Relaxed structures: PbBr2

In a sheet of PbBr2, every Br atom was replaced by Cl or I. Each began in the structure of PbBr2, and the atoms and the in-plane lattice relaxed within its symmetry.

A sheet of PbBr2, relaxed in PBEsol (VASP):
3
Lattice="4.3733 -0.013 0 -2.1754 3.7939 0 0 0 16.3278" pbc="T T F"
Br 1.103 3.153 6.495
Pb -1.088 1.897 8.164
Br 1.095 0.628 9.833

A sheet of PbBr2, relaxed in LDA (GPAW):
3
Lattice="4.2873 -0.0127 0 -2.1326 3.7193 0 0 0 16.3278" pbc="T T F"
Br 1.081 3.091 6.489
Pb -1.066 1.86 8.164
Br 1.074 0.616 9.838

A sheet of PbBr2, relaxed in optB88-vdW (CP2K):
3
Lattice="4.4671 -0.0133 0 -2.2221 3.8753 0 0 0 16.3278" pbc="T T F"
Br 1.126 3.221 6.454
Pb -1.111 1.938 8.164
Br 1.119 0.641 9.874

A sheet of PbCl2, relaxed in PBEsol (VASP):
3
Lattice="4.2902 -0.0128 0 -2.134 3.7218 0 0 0 16.2483" pbc="T T F"
Cl 1.082 3.093 6.63
Pb -1.067 1.861 8.124
Cl 1.074 0.616 9.618

A sheet of PbCl2, relaxed in LDA (GPAW):
3
Lattice="4.2097 -0.0125 0 -2.094 3.6519 0 0 0 16.2483" pbc="T T F"
Cl 1.061 3.035 6.625
Pb -1.047 1.826 8.124
Cl 1.054 0.604 9.623

A sheet of PbCl2, relaxed in r2SCAN (GPAW):
3
Lattice="4.3428 -0.0129 0 -2.1602 3.7674 0 0 0 16.2483" pbc="T T F"
Cl 1.095 3.131 6.633
Pb -1.08 1.884 8.124
Cl 1.088 0.624 9.615

A sheet of PbCl2, relaxed in optB88-vdW (CP2K):
3
Lattice="4.3815 -0.013 0 -2.1795 3.801 0 0 0 16.2483" pbc="T T F"
Cl 1.105 3.159 6.601
Pb -1.09 1.901 8.124
Cl 1.097 0.629 9.648

A sheet of PbI2, relaxed in LDA (GPAW):
3
Lattice="4.452 -0.0132 0 -2.2145 3.8621 0 0 0 16.6833" pbc="T T F"
I 1.123 3.21 6.476
Pb -1.107 1.931 8.342
I 1.115 0.639 10.208

A sheet of PbI2, relaxed in optB88-vdW (CP2K):
3
Lattice="4.6215 -0.0137 0 -2.2988 4.0092 0 0 0 16.6833" pbc="T T F"
I 1.165 3.332 6.417
Pb -1.149 2.005 8.342
I 1.157 0.664 10.266

A sheet of PbCl2, held on the lattice of PbBr2, relaxed in PBEsol (VASP):
3
Lattice="4.3731 -0.013 0 -2.1753 3.7937 0 0 0 16.3278" pbc="T T F"
Cl 1.103 3.153 6.727
Pb -1.088 1.897 8.164
Cl 1.095 0.628 9.601

A sheet of PbCl2, held on the lattice of PbBr2, relaxed in LDA (GPAW):
3
Lattice="4.2877 -0.0127 0 -2.1328 3.7196 0 0 0 16.3278" pbc="T T F"
Cl 1.081 3.091 6.72
Pb -1.066 1.86 8.164
Cl 1.074 0.616 9.608

A sheet of PbCl2, held on the lattice of PbBr2, relaxed in r2SCAN (GPAW):
3
Lattice="4.4382 -0.0132 0 -2.2077 3.8502 0 0 0 16.3278" pbc="T T F"
Cl 1.119 3.2 6.737
Pb -1.104 1.925 8.164
Cl 1.111 0.637 9.591

A sheet of PbCl2, held on the lattice of PbBr2, relaxed in optB88-vdW (CP2K):
3
Lattice="4.4685 -0.0133 0 -2.2228 3.8765 0 0 0 16.3278" pbc="T T F"
Cl 1.127 3.222 6.696
Pb -1.111 1.938 8.164
Cl 1.119 0.642 9.632
